Relaxed structures: In4GaAl3Sb8

In In4GaAl3Sb8, every Sb atom was replaced by P or As. Each began in the structure of In4GaAl3Sb8, and the atoms and the lattice relaxed within its symmetry.

In4GaAl3Sb8 (P-4m2), relaxed in PBEsol (our DFT code):
{"group": "P-4m2", "cell": {"a": 4.478, "c": 25.267}, "sites": [["Al", "1a", 0, 0, 0], ["Al", "2e", 0, 0, 0.2502], ["Ga", "1d", 0, 0, 0.5], ["In", "2f", 0.5, 0.5, 0.1251], ["In", "2f", 0.5, 0.5, 0.3754], ["Sb", "2g", 0, 0.5, 0.0584], ["Sb", "2g", 0, 0.5, 0.3086], ["Sb", "2g", 0, 0.5, 0.558], ["Sb", "2g", 0, 0.5, 0.8082]]}

In4GaAl3Sb8 (P-4m2), relaxed in BLYP (VASP):
{"group": "P-4m2", "cell": {"a": 4.637, "c": 26.283}, "sites": [["Al", "1a", 0, 0, 0], ["Al", "2e", 0, 0, 0.2495], ["Ga", "1d", 0, 0, 0.5], ["In", "2f", 0.5, 0.5, 0.1247], ["In", "2f", 0.5, 0.5, 0.3744], ["Sb", "2g", 0, 0.5, 0.0579], ["Sb", "2g", 0, 0.5, 0.3074], ["Sb", "2g", 0, 0.5, 0.5589], ["Sb", "2g", 0, 0.5, 0.8084]]}

In4GaAl3P8 (P-4m2), relaxed in PBEsol (our DFT code):
{"group": "P-4m2", "cell": {"a": 4.005, "c": 22.665}, "sites": [["Al", "1a", 0, 0, 0], ["Al", "2e", 0, 0, 0.25], ["Ga", "1d", 0, 0, 0.5], ["In", "2f", 0.5, 0.5, 0.125], ["In", "2f", 0.5, 0.5, 0.375], ["P", "2g", 0, 0.5, 0.057], ["P", "2g", 0, 0.5, 0.307], ["P", "2g", 0, 0.5, 0.5572], ["P", "2g", 0, 0.5, 0.807]]}

In4GaAl3P8 (P-4m2), relaxed in BLYP (VASP):
{"group": "P-4m2", "cell": {"a": 4.105, "c": 23.331}, "sites": [["Al", "1a", 0, 0, 0], ["Al", "2e", 0, 0, 0.2493], ["Ga", "1d", 0, 0, 0.5], ["In", "2f", 0.5, 0.5, 0.1246], ["In", "2f", 0.5, 0.5, 0.374], ["P", "2g", 0, 0.5, 0.0563], ["P", "2g", 0, 0.5, 0.3056], ["P", "2g", 0, 0.5, 0.558], ["P", "2g", 0, 0.5, 0.807]]}

In4GaAl3As8 (P-4m2), relaxed in PBEsol (our DFT code):
{"group": "P-4m2", "cell": {"a": 4.154, "c": 23.476}, "sites": [["Al", "1a", 0, 0, 0], ["Al", "2e", 0, 0, 0.2499], ["As", "2g", 0, 0.5, 0.0572], ["As", "2g", 0, 0.5, 0.3071], ["As", "2g", 0, 0.5, 0.5576], ["As", "2g", 0, 0.5, 0.8074], ["Ga", "1d", 0, 0, 0.5], ["In", "2f", 0.5, 0.5, 0.1249], ["In", "2f", 0.5, 0.5, 0.3748]]}

In4GaAl3As8 (P-4m2), relaxed in BLYP (VASP):
{"group": "P-4m2", "cell": {"a": 4.283, "c": 24.339}, "sites": [["Al", "1a", 0, 0, 0], ["Al", "2e", 0, 0, 0.2491], ["As", "2g", 0, 0.5, 0.0566], ["As", "2g", 0, 0.5, 0.3058], ["As", "2g", 0, 0.5, 0.5585], ["As", "2g", 0, 0.5, 0.8075], ["Ga", "1d", 0, 0, 0.5], ["In", "2f", 0.5, 0.5, 0.1246], ["In", "2f", 0.5, 0.5, 0.3738]]}

In4GaAl3As8 (P-4m2), held on the lattice of In4GaAl3Sb8, relaxed in r2SCAN (our DFT code):
{"group": "P-4m2", "cell": {"a": 4.494, "c": 25.435}, "sites": [["Al", "1a", 0, 0, 0], ["Al", "2e", 0, 0, 0.2493], ["As", "2g", 0, 0.5, 0.0575], ["As", "2g", 0, 0.5, 0.3068], ["As", "2g", 0, 0.5, 0.5589], ["As", "2g", 0, 0.5, 0.8082], ["Ga", "1d", 0, 0, 0.5], ["In", "2f", 0.5, 0.5, 0.1246], ["In", "2f", 0.5, 0.5, 0.3741]]}

In4GaAl3As8 (P-4m2), held on the lattice of In4GaAl3Sb8, relaxed in PBEsol (our DFT code):
{"group": "P-4m2", "cell": {"a": 4.478, "c": 25.268}, "sites": [["Al", "1a", 0, 0, 0], ["Al", "2e", 0, 0, 0.2494], ["As", "2g", 0, 0.5, 0.0576], ["As", "2g", 0, 0.5, 0.3071], ["As", "2g", 0, 0.5, 0.5588], ["As", "2g", 0, 0.5, 0.8082], ["Ga", "1d", 0, 0, 0.5], ["In", "2f", 0.5, 0.5, 0.1247], ["In", "2f", 0.5, 0.5, 0.3742]]}

In4GaAl3As8 (P-4m2), held on the lattice of In4GaAl3Sb8, relaxed in BLYP (VASP):
{"group": "P-4m2", "cell": {"a": 4.637, "c": 26.283}, "sites": [["Al", "1a", 0, 0, 0], ["Al", "2e", 0, 0, 0.2484], ["As", "2g", 0, 0.5, 0.0567], ["As", "2g", 0, 0.5, 0.3052], ["As", "2g", 0, 0.5, 0.5599], ["As", "2g", 0, 0.5, 0.8084], ["Ga", "1d", 0, 0, 0.5], ["In", "2f", 0.5, 0.5, 0.1242], ["In", "2f", 0.5, 0.5, 0.3729]]}
